Relaxed structures: YScIn2N4

Superlattices of YScIn2N4 and YScAl2N4 were built with (100) interfaces. Each has n planes of In and then n of Al, and n was varied. Indices refer to the conventional cell of the ordered crystal (Cm). Each stands free: its atoms and lattice relaxed, so the two kinds of layer share one in-plane lattice. The two pure crystals are given unstrained, in the same structure.

YScAlInN4 (Cm), 1 + 1 superlattice, relaxed in r2SCAN (VASP):
{"group": "Cm", "cell": {"a": 10.61, "b": 3.171, "c": 5.783, "beta": 96.22}, "sites": [["Al", "2a", 0.0123, 0.5, 0.5433], ["In", "2a", 0.2565, 0.5, 0.2694], ["N", "2a", 0.1133, 0, 0.3929], ["N", "2a", 0.1213, 0.5, 0.8337], ["N", "2a", 0.3565, 0, 0.0939], ["N", "2a", 0.3873, 0.5, 0.6095], ["Sc", "2a", 0.2513, 0, 0.741], ["Y", "2a", 0.0014, 0, 0.0162]]}

YScAlInN4 (Cm), 1 + 1 superlattice, relaxed in PBE (VASP):
{"group": "Cm", "cell": {"a": 10.657, "b": 3.187, "c": 5.823, "beta": 96.0}, "sites": [["Al", "2a", 0.0123, 0.5, 0.5443], ["In", "2a", 0.2571, 0.5, 0.27], ["N", "2a", 0.1125, 0, 0.3926], ["N", "2a", 0.1212, 0.5, 0.8334], ["N", "2a", 0.3567, 0, 0.0908], ["N", "2a", 0.3869, 0.5, 0.6107], ["Sc", "2a", 0.2514, 0, 0.7413], ["Y", "2a", 0.0019, 0, 0.0168]]}

YScAlInN4 (Pm), 2 + 2 superlattice, relaxed in r2SCAN (VASP):
{"group": "Pm", "cell": {"a": 5.647, "b": 3.231, "c": 10.995, "beta": 100.79}, "sites": [["Al", "1a", 0.4594, 0, 0.535], ["Al", "1a", 0.72, 0, 0.2324], ["In", "1b", 0.5026, 0.5, 0.0039], ["In", "1b", 0.7452, 0.5, 0.7468], ["N", "1a", 0.2084, 0, 0.3936], ["N", "1a", 0.3942, 0, 0.1291], ["N", "1a", 0.6088, 0, 0.8731], ["N", "1a", 0.8067, 0, 0.6056], ["N", "1b", 0.1214, 0.5, 0.8633], ["N", "1b", 0.3649, 0.5, 0.6266], ["N", "1b", 0.6656, 0.5, 0.329], ["N", "1b", 0.8817, 0.5, 0.1342], ["Sc", "1a", 0.2552, 0, 0.7597], ["Sc", "1b", 0.2934, 0.5, 0.2705], ["Y", "1a", 0.0035, 0, 0.0115], ["Y", "1b", 0.969, 0.5, 0.4857]]}

YScAlInN4 (Pm), 2 + 2 superlattice, relaxed in PBE (VASP):
{"group": "Pm", "cell": {"a": 5.68, "b": 3.249, "c": 11.041, "beta": 100.56}, "sites": [["Al", "1a", 0.4575, 0, 0.5339], ["Al", "1a", 0.7208, 0, 0.233], ["In", "1b", 0.5036, 0.5, 0.0048], ["In", "1b", 0.7467, 0.5, 0.7456], ["N", "1a", 0.2058, 0, 0.3926], ["N", "1a", 0.3931, 0, 0.1301], ["N", "1a", 0.6101, 0, 0.8734], ["N", "1a", 0.8044, 0, 0.6032], ["N", "1b", 0.122, 0.5, 0.8632], ["N", "1b", 0.3625, 0.5, 0.6265], ["N", "1b", 0.6645, 0.5, 0.3296], ["N", "1b", 0.8833, 0.5, 0.1344], ["Sc", "1a", 0.2599, 0, 0.7611], ["Sc", "1b", 0.2937, 0.5, 0.2709], ["Y", "1a", 0.0043, 0, 0.0117], ["Y", "1b", 0.9679, 0.5, 0.4858]]}

YScAl2N4 (Cm), unstable to distortion according to a learned potential, relaxed in PBE (VASP):
{"group": "Cm", "cell": {"a": 10.334, "b": 3.094, "c": 5.631, "beta": 97.46}, "sites": [["Al", "2a", 0.2362, 0, 0.7142], ["Al", "2a", 0.4979, 0, 0.4821], ["N", "2a", 0.1194, 0, 0.4044], ["N", "2a", 0.1435, 0.5, 0.8575], ["N", "2a", 0.3683, 0.5, 0.6227], ["N", "2a", 0.3822, 0, 0.173], ["Sc", "2a", 0.2537, 0.5, 0.2638], ["Y", "2a", 0.4989, 0.5, 0.9822]]}
